Mg2Cd2Zn3O7 (R3m)

The starting structure is that of ZnO (F-43m), with 2/7 of the Zn replaced by Cd and 2/7 of the Zn replaced by Mg in one ordered arrangement.

How was it computed?
VASP relaxed the cell in PBE, with PBE PAW potentials (O, Mg, Zn, Cd), a 520 eV cutoff, Gaussian smearing of 0.02 eV. A copy was also relaxed with the machine-learned potential SevenNet-0.

Computing times, on virtual CPUs of a shared server
Method | k-points | One run
PBE (VASP) | 9×9×9 | 3 min on 8 CPUs
SevenNet-0 | n/a | under 1 s on 1 CPU
One run is the wall time to compute the 14-atom cell from scratch, at fixed geometry with those k-points, plus any analysis of its bands, orbitals and charges, which differs between methods.

Where are the atoms?
The crystal is trigonal (R3m). Its primitive cell in extended XYZ format, in Å:
14
Lattice="3.3484 0 0 1.6742 -2.8998 0 -1.6742 0.9666 -19.5586" pbc="T T T"
O 0 0 -18.825
O 1.674 -0.967 -16.237
O 3.348 -1.933 -13.6
O 0 0 -10.363
O 1.674 -0.967 -7.758
O 3.348 -1.933 -4.521
O 0 0 -1.893
Mg 3.348 -1.933 -19.47
Mg 0 0 -16.838
Zn 1.674 -0.967 -14.244
Zn 0 0 -8.39
Zn 3.348 -1.933 -2.551
Cd 3.348 -1.933 -11.366
Cd 1.674 -0.967 -5.524

Mg has 4 O at 1.98 to 2.04 Å; Zn has 4 O at 1.97 to 2.04 Å; Cd has 4 O at 2.18 to 2.23 Å.

What is known of its stability?
At 0 K, SevenNet-0 finds no imaginary vibration in a supercell of 56 atoms.

What does the calculation predict?
Band gap (eV): PBE gives 0.14
Formation energy (eV/atom): PBE gives −1.614, SevenNet-0 gives −1.644
Volume per atom (Å³): PBE gives 13.57, SevenNet-0 gives 13.61
Bulk modulus (GPa): SevenNet-0 gives 110

The PBE gap is so narrow that the bands may be crossed or inverted.